Relaxed structures: GaAl3As3Sb

Films of GaAl3As3Sb with (010) faces were cut to different thicknesses. Each has the bulk's composition, and bare surfaces. Indices refer to the conventional cell of the ordered crystal (Cm). The in-plane lattice was held at the bulk's, and all atoms relaxed.

The (010) surface of GaAl3As3Sb (Cm), 4.1 Å film, relaxed in LDA (VASP):
16
Lattice="7.0462 0.0001 0 -2.3659 13.2786 0 0 0 15.0354" pbc="T T F"
Sb 0.984 5.663 5.998
As 3.358 2.292 6.339
As -1.405 9.049 6.314
As 3.306 12.332 6.368
Al 1.379 3.363 7.236
Al -1.068 6.821 7.188
Al 3.716 10.134 7.321
Ga 3.758 0.14 7.358
Al 4.899 3.495 7.714
Ga 2.575 6.78 7.677
Al 0.115 0.182 7.847
Al 0.196 10.002 7.8
As -0.222 2.409 8.722
As 4.489 5.693 8.667
As 2.175 8.932 8.696
Sb -0.199 12.302 9.038

The (010) surface of GaAl3As3Sb (Cm), 6.1 Å film, relaxed in LDA (VASP):
24
Lattice="7.0462 0.0001 0 -2.3659 13.2786 0 0 0 17.0709" pbc="T T F"
Sb 1.222 5.859 6.122
As 3.626 2.515 6.329
As -1.284 9.129 6.316
As 3.547 12.455 6.299
Ga 3.81 0.177 6.871
Al 1.423 3.352 6.917
Al -1.122 6.792 6.891
Al 3.638 10.113 6.958
As -0.153 2.377 8.535
Al 4.536 3.2 8.535
As 4.503 5.687 8.535
Ga 2.172 6.518 8.535
As 2.116 8.998 8.535
Al -0.301 9.642 8.535
Sb -0.191 12.291 8.535
Al 4.361 13.169 8.535
Al 3.638 10.113 10.113
Ga 3.81 0.177 10.199
Al 1.423 3.352 10.154
Al -1.122 6.792 10.18
As 3.626 2.515 10.742
As -1.284 9.129 10.755
As 3.547 12.455 10.772
Sb 1.222 5.859 10.949

The (010) surface of GaAl3As3Sb (Cm), 8.1 Å film, relaxed in LDA (VASP):
32
Lattice="7.0462 0.0001 0 -2.3659 13.2786 0 0 0 19.1063" pbc="T T F"
Sb 1.217 5.84 6.05
As 3.586 2.52 6.334
As -1.243 9.127 6.335
As 3.544 12.467 6.258
Ga 3.847 0.204 6.953
Al 1.433 3.398 7.036
Al -1.029 6.821 7.02
Al 3.736 10.178 7.071
Ga 2.297 6.6 8.341
Al -0.15 9.72 8.441
Al 4.428 13.226 8.408
Al 4.563 3.246 8.459
As -0.155 2.399 8.586
As 4.567 5.721 8.616
As 2.229 9.047 8.588
Sb -0.135 12.355 8.603
As 3.412 2.407 10.519
Sb 1.048 5.716 10.504
As -1.338 9.038 10.521
As 3.384 12.361 10.49
Al 3.38 9.885 10.648
Al 1.033 3.081 10.665
Al 5.611 6.587 10.698
Ga 1.114 13.239 10.765
Al 4.919 3.539 12.036
Al 0.153 0.182 12.087
Al 0.25 10.038 12.07
Ga 2.664 6.843 12.153
As -0.06 2.487 12.771
As 4.727 5.827 12.849
As 2.403 9.159 12.772
Sb 0.034 12.479 13.056

The (010) surface of GaAl3As3Sb (Cm), 10.2 Å film, relaxed in LDA (VASP):
40
Lattice="7.0462 0.0001 0 -2.3659 13.2786 0 0 0 21.1418" pbc="T T F"
Sb 1.243 5.86 6.067
As 3.601 12.494 6.305
As 3.634 2.552 6.36
As -1.224 9.159 6.359
Ga 3.889 0.23 6.919
Al 1.467 3.412 7.023
Al -1.017 6.844 6.983
Al 3.745 10.193 7.069
Ga 2.289 6.599 8.383
Al 4.601 3.267 8.498
As 4.567 5.731 8.546
Al -0.158 9.726 8.492
Sb -0.114 12.355 8.507
Al 4.462 13.234 8.479
As -0.126 2.407 8.563
As 2.215 9.047 8.555
Ga 3.558 0.015 10.571
As 3.505 2.463 10.571
Al 1.115 3.119 10.571
Sb 1.095 5.768 10.571
Al 5.63 6.609 10.571
As -1.331 9.06 10.571
Al 3.375 9.896 10.571
As 3.45 12.384 10.571
As -0.126 2.407 12.578
Al 4.601 3.267 12.644
As 4.567 5.731 12.596
As 2.215 9.047 12.587
Al -0.158 9.726 12.649
Sb -0.114 12.355 12.635
Al 4.462 13.234 12.663
Ga 2.289 6.599 12.759
Al 1.467 3.412 14.119
Al 3.745 10.193 14.073
Ga 3.889 0.23 14.223
Al -1.017 6.844 14.159
As 3.634 2.552 14.782
As -1.224 9.159 14.783
As 3.601 12.494 14.836
Sb 1.243 5.86 15.075
